Relaxed structures: WPt3

One point defect at a time was put into WPt3: W vacancy; Pt vacancy (site 2 of 2); W-on-Pt antisite (site 2 of 2). The perfect cell has 32 atoms. Its lattice was held, and the atoms relaxed.

A neutral W vacancy in WPt3 (Pmmn), 32-atom cell, relaxed in r2SCAN:
{"group": "Imm2", "cell": {"a": 9.149, "b": 10.976, "c": 9.7}, "sites": [["Pt", "4c", 0.2452, 0.5, 0.8256], ["Pt", "4c", 0.2484, 0.5, 0.327], ["Pt", "4d", 0, 0.1238, 0.9163], ["Pt", "4d", 0, 0.1253, 0.4161], ["Pt", "4d", 0, 0.2495, 0.6744], ["Pt", "4d", 0, 0.2515, 0.176], ["Pt", "4d", 0, 0.3737, 0.9183], ["Pt", "4d", 0, 0.3744, 0.421], ["Pt", "8e", 0.2481, 0.1255, 0.5822], ["Pt", "8e", 0.2489, 0.1247, 0.0817], ["W", "2a", 0, 0, 0.1704], ["W", "2a", 0, 0, 0.6676], ["W", "2b", 0, 0.5, 0.6695], ["W", "8e", 0.2479, 0.2521, 0.3297]]}

A neutral W vacancy in WPt3 (Pmmn), 32-atom cell, relaxed in PBEsol:
{"group": "Imm2", "cell": {"a": 9.096, "b": 10.944, "c": 9.652}, "sites": [["Pt", "4c", 0.2458, 0.5, 0.8263], ["Pt", "4c", 0.248, 0.5, 0.3275], ["Pt", "4d", 0, 0.1239, 0.9163], ["Pt", "4d", 0, 0.1254, 0.4161], ["Pt", "4d", 0, 0.2496, 0.6736], ["Pt", "4d", 0, 0.2517, 0.1751], ["Pt", "4d", 0, 0.3739, 0.9183], ["Pt", "4d", 0, 0.3744, 0.4204], ["Pt", "8e", 0.2484, 0.1254, 0.5823], ["Pt", "8e", 0.2491, 0.1248, 0.0818], ["W", "2a", 0, 0, 0.1699], ["W", "2a", 0, 0, 0.6675], ["W", "2b", 0, 0.5, 0.6692], ["W", "8e", 0.2481, 0.2519, 0.3302]]}

A neutral Pt vacancy (site 2 of 2) in WPt3 (Pmmn), 32-atom cell, relaxed in r2SCAN:
31
Lattice="-4.5747 -5.4882 -4.8498 4.5747 5.4882 -4.8498 4.5747 -5.4882 4.8498" pbc="T T T"
Pt 0.017 -1.376 -8.057
Pt 2.287 -1.372 -6.498
Pt 2.287 1.425 -6.488
W 0.003 0 -5.624
Pt 0.014 -2.725 -5.539
Pt 2.287 -5.582 -4.232
Pt -2.287 -5.482 -4.178
W -2.287 -2.751 -4.066
W 2.287 -2.744 -4.065
Pt 2.287 -0.029 -4.144
Pt -0.017 -6.865 -3.207
Pt -0.007 -4.109 -3.194
Pt 4.582 -4.109 -3.194
Pt 4.585 1.37 -3.218
Pt -0.095 -1.374 -3.148
Pt 4.67 -1.374 -3.148
Pt 2.287 -1.388 -1.666
Pt 2.287 1.4 -1.652
Pt 2.287 -6.826 -1.642
Pt 2.287 -4.113 -1.627
Pt 6.862 1.294 -1.635
W -0.003 -5.488 -0.774
W 4.599 -0.021 -0.794
Pt -0.014 -8.214 -0.689
Pt -0.071 -2.688 -0.726
Pt 4.645 -2.688 -0.726
Pt 2.287 -5.501 0.735
W 2.287 -2.754 0.772
W 6.862 -2.731 0.778
Pt 4.565 -4.118 1.632
W 4.551 -5.509 4.056

A neutral Pt vacancy (site 2 of 2) in WPt3 (Pmmn), 32-atom cell, relaxed in PBEsol:
31
Lattice="-4.548 -5.4721 -4.8259 4.548 5.4721 -4.8259 4.548 -5.4721 4.8259" pbc="T T T"
Pt 0.015 -1.374 -8.02
Pt 2.274 -1.365 -6.462
Pt 2.274 1.418 -6.453
W 0.003 0 -5.6
Pt 0.013 -2.72 -5.522
Pt 2.274 -5.553 -4.196
Pt -2.274 -5.468 -4.145
Pt 2.274 -0.023 -4.116
W -2.274 -2.741 -4.041
W 2.274 -2.734 -4.041
Pt -0.015 -6.847 -3.194
Pt -0.007 -4.096 -3.182
Pt 4.556 -4.096 -3.182
Pt 4.556 1.365 -3.201
Pt -0.086 -1.372 -3.141
Pt 4.634 -1.372 -3.141
Pt 2.274 -1.38 -1.653
Pt 2.274 -6.807 -1.632
Pt 2.274 -4.103 -1.62
Pt 6.822 1.293 -1.628
Pt 2.274 1.393 -1.638
W -0.003 -5.472 -0.774
W 4.572 -0.022 -0.793
Pt -0.013 -8.192 -0.696
Pt -0.063 -2.683 -0.728
Pt 4.611 -2.683 -0.728
Pt 2.274 -5.486 0.739
W 2.274 -2.747 0.771
W 6.822 -2.721 0.776
Pt 4.54 -4.107 1.625
W 4.524 -5.494 4.033

A neutral W-on-Pt antisite (site 2 of 2) in WPt3 (Pmmn), 32-atom cell, relaxed in r2SCAN:
32
Lattice="-4.5747 -5.4882 -4.8498 4.5747 5.4882 -4.8498 4.5747 -5.4882 4.8498" pbc="T T T"
Pt 0.006 -1.378 -8.057
Pt 2.287 -1.37 -6.483
Pt 2.287 1.369 -6.521
Pt 0.009 -2.739 -5.561
W 0.001 -0.005 -5.635
Pt -2.287 -5.515 -4.12
Pt 2.287 -5.468 -4.145
W -2.287 -2.792 -4.097
W 2.287 -2.728 -4.051
Pt 2.287 -0.007 -4.14
Pt -0.006 -6.866 -3.207
Pt 0.003 -4.108 -3.215
Pt 4.572 -4.108 -3.215
Pt -0.046 -1.361 -3.218
Pt 4.62 -1.361 -3.218
Pt 4.574 1.381 -3.221
Pt 2.287 -6.839 -1.625
Pt 2.287 -4.101 -1.612
Pt 2.287 -1.371 -1.646
W 6.862 -1.387 -1.572
Pt 2.287 1.363 -1.62
Pt 6.862 1.37 -1.645
W -0.001 -5.493 -0.785
W 4.625 0.002 -0.798
Pt -0.009 -8.227 -0.711
Pt -0.055 -2.764 -0.733
Pt 4.63 -2.764 -0.733
Pt 2.287 -5.5 0.748
W 2.287 -2.724 0.771
W 6.862 -2.724 0.788
Pt 4.576 -4.107 1.628
W 4.525 -5.486 4.052

A neutral W-on-Pt antisite (site 2 of 2) in WPt3 (Pmmn), 32-atom cell, relaxed in PBEsol:
32
Lattice="-4.548 -5.4721 -4.8259 4.548 5.4721 -4.8259 4.548 -5.4721 4.8259" pbc="T T T"
Pt 0.005 -1.373 -8.019
Pt 2.274 -1.366 -6.45
Pt 2.274 1.362 -6.477
W 0.002 -0.005 -5.611
Pt 0.006 -2.731 -5.541
Pt -2.274 -5.495 -4.094
Pt 2.274 -5.462 -4.121
W -2.274 -2.777 -4.069
Pt 2.274 -0.009 -4.11
W 2.274 -2.724 -4.031
Pt -0.005 -6.845 -3.193
Pt 0.003 -4.095 -3.2
Pt 4.545 -4.095 -3.2
Pt -0.04 -1.357 -3.204
Pt 4.588 -1.357 -3.204
Pt 4.551 1.378 -3.207
Pt 2.274 -6.818 -1.617
Pt 2.274 -4.09 -1.605
Pt 2.274 -1.368 -1.635
W 6.822 -1.384 -1.58
Pt 2.274 1.358 -1.615
Pt 6.822 1.364 -1.629
W -0.002 -5.477 -0.785
W 4.589 0.005 -0.794
Pt -0.006 -8.203 -0.715
Pt -0.053 -2.751 -0.736
Pt 4.601 -2.751 -0.736
Pt 2.274 -5.484 0.752
W 2.274 -2.716 0.771
W 6.822 -2.725 0.79
Pt 4.545 -4.094 1.619
W 4.507 -5.467 4.032
